Relaxed structures: Ga3Al2P5

In Ga3Al2P5, every Al atom was replaced by B, In or Sb. Each began in the structure of Ga3Al2P5, and the atoms and the lattice relaxed within its symmetry.

Ga3In2P5 (R3m), relaxed in PBE (VASP):
{"group": "R3m", "cell": {"a": 4.02, "c": 49.437}, "sites": [["Ga", "3a", 0, 0, 0.0001], ["Ga", "3a", 0, 0, 0.1985], ["Ga", "3a", 0, 0, 0.8017], ["In", "3a", 0, 0, 0.4011], ["In", "3a", 0, 0, 0.5995], ["P", "3a", 0, 0, 0.0481], ["P", "3a", 0, 0, 0.2465], ["P", "3a", 0, 0, 0.4531], ["P", "3a", 0, 0, 0.6515], ["P", "3a", 0, 0, 0.85]]}

Ga3Sb2P5 (R3m), relaxed in PBE (VASP):
{"group": "R3m", "cell": {"a": 3.933, "c": 50.061}, "sites": [["Ga", "3a", 0, 0, 0.0362], ["Ga", "3a", 0, 0, 0.766], ["Ga", "3a", 0, 0, 0.9012], ["P", "3a", 0, 0, 0.4494], ["P", "3a", 0, 0, 0.5844], ["P", "3a", 0, 0, 0.7177], ["P", "3a", 0, 0, 0.853], ["P", "3a", 0, 0, 0.9879], ["Sb", "3a", 0, 0, 0.1596], ["Sb", "3a", 0, 0, 0.2946]]}

Ga3Sb2P5 (Cm), held on the lattice of Ga3Al2P5, relaxed in PBE (VASP) (doubtful: a control may not isolate what it is meant to, or may not be quite as described):
{"group": "Cm", "cell": {"a": 6.744, "b": 3.893, "c": 16.045, "beta": 98.07}, "sites": [["Ga", "2a", 0.0675, 0, 0.6024], ["Ga", "2a", 0.1722, 0.5, 0.417], ["Ga", "2a", 0.1986, 0, 0.9953], ["P", "2a", 0.019, 0, 0.4574], ["P", "2a", 0.0482, 0.5, 0.044], ["P", "2a", 0.1239, 0.5, 0.2718], ["P", "2a", 0.1499, 0, 0.8498], ["P", "2a", 0.4175, 0, 0.6522], ["Sb", "2a", 0.2631, 0, 0.1893], ["Sb", "2a", 0.2902, 0.5, 0.7708]]}
